K2PdCu2Cl8 (C2/m)

This crystal was built from Tl2PdHg2Cl8 (C2/m) by replacing Tl by K, then replacing Hg by Cu.

Method
The DFT code relaxed the cell in PBEsol, with the DFT code's soft PAW datasets, plane waves to 420 eV, Gaussian smearing of 0.02 eV. That geometry also served for the hybrid HSE06. A copy was also relaxed with the machine-learned potential PET-OMat-S.

Computing times, on virtual CPUs of a shared AMD EPYC server
Method | k-points | One run
PBEsol | 5×5×3 | 2 min on 1 CPU
r2SCAN | 5×5×3 | 76 s on 2 CPUs
r2SCANh | 3×3×2 | 2.2 min on 2 CPUs
HSE06 | 3×3×2 | 1.7 min on 2 CPUs
PET-OMat-S | n/a | under 1 s on 1 CPU
One run is the wall time to compute the 13-atom cell from scratch, at fixed geometry with those k-points, plus any analysis of its bands, orbitals and charges, which differs between methods. Semilocal runs correct the energies, forces and stresses of HSE06 for a coarse k-mesh, and a single run's time leaves them out.

A machine-learned potential finds that this structure, once disturbed, distorts and gains at least 35 meV per atom. The HSE06 k-mesh is coarse, which can put its gap about 0.1 eV off. Bulk K2PdCu2Cl8 was computed with parallel spins. At its relaxed geometry under PBEsol, the lower of two antiparallel starts ends within 15 meV per magnetic atom, so the true order is left open.

Structure
Monoclinic, C2/m (No. 12), with a = 10.727 Å, b = 7.036 Å, c = 8.515 Å, β = 104.6°
Cl 4i (0.0898, 0, 0.670), 4i (0.3320, 0, 0.500), 8j (0.1266, 0.225, 0.158)
Pd 2a (0, 0, 0)
Cu 4i (0.1240, 0, 0.412)
K 4i (0.3976, 0, 0.181)

K has 8 Cl at 2.97 to 3.44 Å; Cu has 5 Cl at 2.17 to 2.68 Å; Pd has 4 Cl at 2.29 Å.

Stability
At 0 K, PBEsol finds it unstable, with imaginary vibration at the zone centre (down to 85i cm⁻¹).

Properties
Property | PBEsol | HSE06 | PET-OMat-S
Band gap (eV) | 0.09 | 2.21 | n/a
Formation energy (eV/atom) | −0.979 | n/a | −1.109
Spin moment per atom (μB) | 0.15 | 0.15 | n/a
Volume per atom (Å³) | 23.92 | n/a | 26.21
Highest TO phonon at Γ (cm⁻¹) | 355 | n/a | 346

The PBEsol gap is so narrow that the bands may be crossed or inverted.